Relaxed structures: Mg14CuAl

One point defect at a time was put into Mg14CuAl: Al-on-Mg antisite (next to 12 Mg); Mg vacancy (next to 2 Al and 10 Mg). The perfect cell has 48 atoms. Its lattice was held, and the atoms relaxed.

Mg14CuAl (P-6m2), relaxed in r2SCAN:
{"group": "P-6m2", "cell": {"a": 6.252, "c": 9.921}, "sites": [["Al", "1f", "2/3", "1/3", 0.5], ["Cu", "1e", "2/3", "1/3", 0], ["Mg", "2g", 0, 0, 0.2523], ["Mg", "3j", 0.1651, 0.3302, 0], ["Mg", "3k", 0.167, 0.3339, 0.5], ["Mg", "6n", 0.5046, 0.0092, 0.2455]]}

Mg14CuAl (P-6m2), relaxed in PBEsol:
{"group": "P-6m2", "cell": {"a": 6.238, "c": 9.935}, "sites": [["Al", "1f", "2/3", "1/3", 0.5], ["Cu", "1e", "2/3", "1/3", 0], ["Mg", "2g", 0, 0, 0.2529], ["Mg", "3j", 0.1649, 0.3299, 0], ["Mg", "3k", 0.1672, 0.3343, 0.5], ["Mg", "6n", 0.5047, 0.0094, 0.2452]]}

Mg14CuAl (P-6m2), relaxed in r2SCAN+D3(BJ):
{"group": "P-6m2", "cell": {"a": 6.194, "c": 9.845}, "sites": [["Al", "1f", "2/3", "1/3", 0.5], ["Cu", "1e", "2/3", "1/3", 0], ["Mg", "2g", 0, 0, 0.2524], ["Mg", "3j", 0.1651, 0.3302, 0], ["Mg", "3k", 0.167, 0.3341, 0.5], ["Mg", "6n", 0.5044, 0.0089, 0.2453]]}

A neutral Al-on-Mg antisite (next to 12 Mg) in Mg14CuAl (P-6m2), 48-atom cell, relaxed in r2SCAN:
{"group": "P31m", "cell": {"a": 10.828, "c": 9.921}, "sites": [["Al", "1a", 0, 0, 0.748], ["Al", "3c", 0, 0.6644, 0.5001], ["Cu", "3c", 0, 0.6622, 0.9988], ["Mg", "1a", 0, 0, 0.2526], ["Mg", "2b", "1/3", "2/3", 0.2522], ["Mg", "2b", "1/3", "2/3", 0.7479], ["Mg", "3c", 0, 0.1628, 0.9972], ["Mg", "3c", 0, 0.1649, 0.5036], ["Mg", "3c", 0, 0.5036, 0.7553], ["Mg", "3c", 0, 0.5044, 0.2443], ["Mg", "6d", 0.1592, 0.8292, 0.7551], ["Mg", "6d", 0.1619, 0.829, 0.245], ["Mg", "6d", 0.1663, 0.4983, 0.5006], ["Mg", "6d", 0.1683, 0.5001, 0.9995]]}

A neutral Al-on-Mg antisite (next to 12 Mg) in Mg14CuAl (P-6m2), 48-atom cell, relaxed in PBEsol:
{"group": "P31m", "cell": {"a": 10.804, "c": 9.935}, "sites": [["Al", "1a", 0, 0, 0.7477], ["Al", "3c", 0, 0.6643, 0.5002], ["Cu", "3c", 0, 0.6623, 0.9987], ["Mg", "1a", 0, 0, 0.253], ["Mg", "2b", "1/3", "2/3", 0.2527], ["Mg", "2b", "1/3", "2/3", 0.7474], ["Mg", "3c", 0, 0.1627, 0.9973], ["Mg", "3c", 0, 0.1651, 0.5035], ["Mg", "3c", 0, 0.5038, 0.7559], ["Mg", "3c", 0, 0.5045, 0.2437], ["Mg", "6d", 0.1592, 0.8291, 0.7553], ["Mg", "6d", 0.1618, 0.8289, 0.2448], ["Mg", "6d", 0.166, 0.4982, 0.5008], ["Mg", "6d", 0.1688, 0.5002, 0.9993]]}

A neutral Al-on-Mg antisite (next to 12 Mg) in Mg14CuAl (P-6m2), 48-atom cell, relaxed in r2SCAN+D3(BJ):
{"group": "P31m", "cell": {"a": 10.729, "c": 9.845}, "sites": [["Al", "1a", 0, 0, 0.748], ["Al", "3c", 0, 0.6643, 0.5], ["Cu", "3c", 0, 0.6625, 0.999], ["Mg", "1a", 0, 0, 0.2526], ["Mg", "2b", "1/3", "2/3", 0.2522], ["Mg", "2b", "1/3", "2/3", 0.7479], ["Mg", "3c", 0, 0.1629, 0.9973], ["Mg", "3c", 0, 0.165, 0.5034], ["Mg", "3c", 0, 0.5035, 0.7554], ["Mg", "3c", 0, 0.5042, 0.2443], ["Mg", "6d", 0.1594, 0.8293, 0.7551], ["Mg", "6d", 0.1621, 0.8292, 0.245], ["Mg", "6d", 0.1662, 0.4983, 0.5006], ["Mg", "6d", 0.1683, 0.5, 0.9995]]}

A neutral Mg vacancy (next to 2 Al and 10 Mg) in Mg14CuAl (P-6m2), 48-atom cell, relaxed in r2SCAN:
{"group": "Amm2", "cell": {"a": 9.921, "b": 18.755, "c": 10.828}, "sites": [["Al", "2b", 0.5, 0, 0.9991], ["Al", "4e", 0.5, 0.1703, 0.4995], ["Cu", "2a", 0, 0, 0.9932], ["Cu", "4d", 0, 0.1657, 0.5014], ["Mg", "2a", 0, 0, 0.5025], ["Mg", "4c", 0.2426, 0, 0.1625], ["Mg", "4c", 0.2553, 0, 0.6645], ["Mg", "4d", 0, 0.082, 0.7494], ["Mg", "4d", 0, 0.0869, 0.2583], ["Mg", "4d", 0, 0.1632, 0.0026], ["Mg", "4d", 0, 0.2491, 0.7452], ["Mg", "4e", 0.5, 0.0822, 0.2518], ["Mg", "4e", 0.5, 0.0834, 0.7437], ["Mg", "4e", 0.5, 0.1661, 0.999], ["Mg", "4e", 0.5, 0.2496, 0.2513], ["Mg", "8f", 0.2422, 0.2478, 0.4188], ["Mg", "8f", 0.2461, 0.1667, 0.6617], ["Mg", "8f", 0.2475, 0.0809, 0.9179], ["Mg", "8f", 0.2522, 0.1665, 0.1669], ["Mg", "8f", 0.2532, 0.0844, 0.4215]]}

A neutral Mg vacancy (next to 2 Al and 10 Mg) in Mg14CuAl (P-6m2), 48-atom cell, relaxed in PBEsol:
{"group": "Amm2", "cell": {"a": 9.935, "b": 18.714, "c": 10.804}, "sites": [["Al", "2b", 0.5, 0, 0.9993], ["Al", "4e", 0.5, 0.1702, 0.4995], ["Cu", "2a", 0, 0, 0.993], ["Cu", "4d", 0, 0.166, 0.5013], ["Mg", "2a", 0, 0, 0.5028], ["Mg", "4c", 0.2421, 0, 0.162], ["Mg", "4c", 0.2563, 0, 0.6641], ["Mg", "4d", 0, 0.0818, 0.7496], ["Mg", "4d", 0, 0.0867, 0.2583], ["Mg", "4d", 0, 0.1631, 0.0028], ["Mg", "4d", 0, 0.2493, 0.7456], ["Mg", "4e", 0.5, 0.0821, 0.2525], ["Mg", "4e", 0.5, 0.0836, 0.7434], ["Mg", "4e", 0.5, 0.1659, 0.9989], ["Mg", "4e", 0.5, 0.2497, 0.2511], ["Mg", "8f", 0.242, 0.2478, 0.4189], ["Mg", "8f", 0.2455, 0.1668, 0.6617], ["Mg", "8f", 0.2473, 0.0809, 0.9179], ["Mg", "8f", 0.2527, 0.1664, 0.1669], ["Mg", "8f", 0.2531, 0.0844, 0.4215]]}

A neutral Mg vacancy (next to 2 Al and 10 Mg) in Mg14CuAl (P-6m2), 48-atom cell, relaxed in r2SCAN+D3(BJ):
{"group": "Amm2", "cell": {"a": 9.845, "b": 18.583, "c": 10.729}, "sites": [["Al", "2b", 0.5, 0, 0.6659], ["Al", "4e", 0.5, 0.1697, 0.1663], ["Cu", "2a", 0, 0, 0.6628], ["Cu", "4d", 0, 0.1662, 0.1672], ["Mg", "2a", 0, 0, 0.1689], ["Mg", "4c", 0.2434, 0, 0.8293], ["Mg", "4c", 0.2556, 0, 0.3307], ["Mg", "4d", 0, 0.082, 0.4161], ["Mg", "4d", 0, 0.0862, 0.9232], ["Mg", "4d", 0, 0.164, 0.6691], ["Mg", "4d", 0, 0.2496, 0.4132], ["Mg", "4e", 0.5, 0.0822, 0.9196], ["Mg", "4e", 0.5, 0.0834, 0.4101], ["Mg", "4e", 0.5, 0.1659, 0.6658], ["Mg", "4e", 0.5, 0.2497, 0.9177], ["Mg", "8f", 0.2431, 0.2479, 0.0854], ["Mg", "8f", 0.2457, 0.1667, 0.3286], ["Mg", "8f", 0.2472, 0.0811, 0.5844], ["Mg", "8f", 0.2523, 0.1664, 0.8336], ["Mg", "8f", 0.2529, 0.0843, 0.088]]}
